Monoclinic Be2AlGa3O8 from first principles

Be2AlGa3O8 was modelled from BeGa2O4 (P21/m) by replacing 25% of the Ga by Al in an ordered pattern.

The geometry is from PBE (420 eV cutoff) under symmetry constraints. Single-point runs followed with the hybrid HSE06+D4. Values from the machine-learned potential MACE-MPA-0 follow a separate relaxation.

Computing times, on virtual CPUs of a shared Intel Xeon (Granite Rapids) server
Method | k-points | One run
PBE | 4×9×4 | 2.4 min on 1 CPU
HSE06+D4 | 2×5×2 | 1.9 min on 1 CPU
MACE-MPA-0 | n/a | under 1 s on 1 CPU
One run is the wall time to compute the 14-atom cell from scratch, at fixed geometry with those k-points, plus any analysis of its bands, orbitals and charges, which differs between methods.

data_Be2AlGa3O8
_symmetry_space_group_name_H-M 'Pm'
_symmetry_Int_Tables_number 6
_cell_length_a 7.76
_cell_length_b 3.017
_cell_length_c 7.785
_cell_angle_alpha 90
_cell_angle_beta 119.18
_cell_angle_gamma 90
loop_
_atom_site_label
_atom_site_fract_x
_atom_site_fract_y
_atom_site_fract_z
Be1 0.8223 0.5 0.232
Be2 0.1726 0 0.7685
O1 0.6838 0.5 0.3405
O2 0.3197 0 0.6689
O3 0.3006 0.5 0.328
O4 0.6707 0.5 0.9888
O5 0.051 0.5 0.7149
O6 0.7109 0 0.6715
O7 0.328 0 0.0103
O8 0.9372 0 0.2797
Al1 0.7929 0.5 0.6014
Ga1 0.4164 0.5 0.1626
Ga2 0.205 0 0.3978
Ga3 0.5891 0 0.835

Property | PBE | HSE06+D4 | MACE-MPA-0
Band gap (eV) | 2.97 | 4.73 | n/a
Formation energy (eV/atom) | −2.256 | n/a | −2.441
Volume per atom (Å³) | 11.37 | n/a | 11.37
Bulk modulus (GPa) | 146 | n/a | 142

In PBE the gap is indirect; the valence edge is mainly O p; the conduction edge is mainly Ga s and O s.

At 0 K, PBE finds no imaginary vibration at the zone centre. Its PBE energy of mixing from BeGa2O4 and BeAl2O4 in the P21/m structure is +6 meV/atom.